Sr4GaBi (C2/c)

The starting structure is a calculated one from the Alexandria database (agm003755217).

The geometry is from r2SCAN (our DFT code, 500 eV cutoff) under symmetry constraints. Single-point runs followed with the hybrid HSE06 (our DFT code). Values from PBEsol (our DFT code) and the machine-learned potential PET-MAD-S 1.6 follow a separate relaxation.

Computing times, on virtual CPUs of a shared AMD EPYC server
Method | k-points | One run
r2SCAN (our DFT code) | 4×4×5 | 92 s on 2 CPUs
r2SCAN (VASP) | 4×4×5 | not given
PBEsol (our DFT code) | 4×4×5 | 78 s on 1 CPU
HSE06 (our DFT code) | 4×4×5 | 1.8 min on 8 CPUs
HSE12 (our DFT code) | 4×4×5 | 3.2 min on 8 CPUs
PET-MAD-S 1.6 | n/a | under 1 s on 1 CPU
One run is the wall time to compute the 12-atom cell from scratch, at fixed geometry with those k-points, plus any analysis of its bands, orbitals and charges, which differs between methods.

HSE06 tends to make a metal's bands too wide and its moments too large, so a GGA is often nearer to measurement. The density of states is a broadened average over interpolated bands, and can be 20% or more from the value at the Fermi level itself.

Monoclinic, C2/c (No. 15), with a = 10.457 Å, b = 14.913 Å, c = 7.399 Å, β = 122.6°
Ga 4e (0, 0.0020, 3/4)
Sr 8f (0.1172, 0.1739, 0.589), 8f (0.2922, 0.0587, 0.224)
Bi 4e (0, 0.3629, 1/4)

Property | r2SCAN | HSE06 | PBEsol | PET-MAD-S 1.6
Formation energy (eV/atom) | −0.599 | n/a | −0.506 | −0.614
Volume per atom (Å³) | 40.51 | n/a | 38.73 | 40.63
Density of states within 0.4 eV of E_F (states/eV per atom) | 0.61 | 0.51 | 0.74 | n/a

It has no band gap in r2SCAN. It has none in HSE06 or HSE12 either.

At 0 K, PBEsol finds a vibration that is very soft or unstable.